Crystal record: Ti4MnMoNi2 (P4/mmm)

This crystal was modelled from Ti2CrCo (P4/mmm) by making a 1 + 1 superlattice of Cr and Mo (110) planes, then replacing Co by Ni, then replacing Cr by Mn.

Method
Our DFT code relaxed the cell in r2SCAN, with our DFT code's soft PAW datasets, plane waves to 500 eV, Gaussian smearing of 0.1 eV. A copy was also relaxed with the hybrid HSE06 (our DFT code) and PBEsol (our DFT code).

Computing times, on virtual CPUs of a shared AMD EPYC server
Method | k-points | One run
r2SCAN (our DFT code) | 9×9×6 | 55 s on 1 CPU
PBEsol (our DFT code) | 9×9×6 | 34 s on 1 CPU
r2SCAN+rVV10 (our DFT code) | 9×9×6 | 31 s on 1 CPU
OFR2 (VASP) | 9×9×6 | not given
HSE06 (our DFT code) | 7×7×5 | 59 s on 4 CPUs
PBEsol+DMFT (w2dynamics) | 8×8×6 | not given
One run is the wall time to compute the 8-atom cell from scratch, at fixed geometry with those k-points, plus any analysis of its bands, orbitals and charges, which differs between methods. DMFT's k-points and times are for primitive cells, which can have fewer atoms, and one run covers its bands and all the iterations of its loop.

The properties listed below are for a state with no moment on Mn or Ni. The formation energy's elemental references include antiferromagnetic fcc Mn. HSE06 tends to make a metal's bands too wide and its moments too large, so a GGA is often nearer to measurement. The density of states is a broadened average over interpolated bands, and can be 20% or more from the value at the Fermi level itself.

Properties
Property | Method and value
Formation energy (eV/atom) | r2SCAN gives −0.271, HSE06 gives −0.120, PBEsol gives −0.333
Volume per atom (Å³) | r2SCAN gives 13.87, HSE06 gives 13.85, PBEsol gives 13.56
Bulk modulus (GPa) | r2SCAN gives 176, HSE06 gives 176, PBEsol gives 181
Density of states at E_F (states/eV per atom) | r2SCAN gives 0.67, HSE06 gives 0.36, PBEsol gives 0.78
Shear modulus (GPa) | r2SCAN gives 59, PBEsol gives 56

It has no band gap in r2SCAN. It has none in HSE06 either. Dynamical mean-field theory (PBEsol+DMFT in w2dynamics; U = 6 eV and J = 0.76 eV on Mn d; U = 3.2 eV and J = 0.53 eV on Mo d; U = 8.5 eV and J = 0.93 eV on Ni d; U = 3.7 eV and J = 0.57 eV on Ti d) describes the paramagnet at 600 K. Such results depend on U and J. The paramagnet is a Fermi liquid. It has a mass enhancement of 1.3 and no large unscreened d moment.

Stability
At 0 K, PBEsol finds no imaginary vibration at the zone centre, though the machine-learned potential SevenNet-l3i5 finds it unstable, with imaginary vibration at the zone centre (down to 36i cm⁻¹).

Structure
The crystal is tetragonal (P4/mmm). Its primitive cell in fractional coordinates:
a, b, c = 4.324, 4.324, 5.937 Å; α, β, γ = 90°, 90°, 90°
Ti 0 0 0.7538
Ti 0.5 0.5 0.7538
Ti 0 0 0.2462
Ti 0.5 0.5 0.2462
Mo 0.5 0 0
Mn 0 0.5 0
Ni 0.5 0 0.5
Ni 0 0.5 0.5